Tetragonal MgPd4Ag4 from first principles

This crystal was built from MgPd4Au4 (I4/mmm) by replacing Au by Ag.

The geometry is from r2SCAN (VASP, 500 eV cutoff) under symmetry constraints. Values from PBEsol (VASP) and the machine-learned potential PET-OMat-S follow a separate relaxation.

Computing times, on virtual CPUs of a shared Intel Xeon server
Method | k-points | One run
r2SCAN (VASP) | 9×9×9 | not given
r2SCAN (GPAW) | 9×9×9 | 8.8 min on 8 CPUs
PBEsol (VASP) | 9×9×9 | not given
PET-OMat-S | n/a | under 1 s on 1 CPU
One run is the wall time to compute the 9-atom cell from scratch, at fixed geometry with those k-points, plus any analysis of its bands, orbitals and charges, which differs between methods.

The density of states is a broadened average over interpolated bands, and can be 20% or more from the value at the Fermi level itself.

Tetragonal, I4/mmm (No. 139), with a = 8.407 Å, c = 4.091 Å
Mg 2a (0, 0, 0)
Pd 8i (0, 0.333, 0)
Ag 8h (0.332, 0.332, 0)

Formation energy (eV/atom): r2SCAN gives −0.198, PBEsol gives −0.191, PET-OMat-S gives −0.211
Volume per atom (Å³): r2SCAN gives 16.06, PBEsol gives 15.58, PET-OMat-S gives 16.49
Bulk modulus (GPa): PET-OMat-S gives 113
Density of states at E_F (states/eV per atom): r2SCAN gives 0.31, PBEsol gives 0.35

It has no band gap in r2SCAN.

At 0 K, PET-OMat-S finds no imaginary vibration in a supercell of 72 atoms.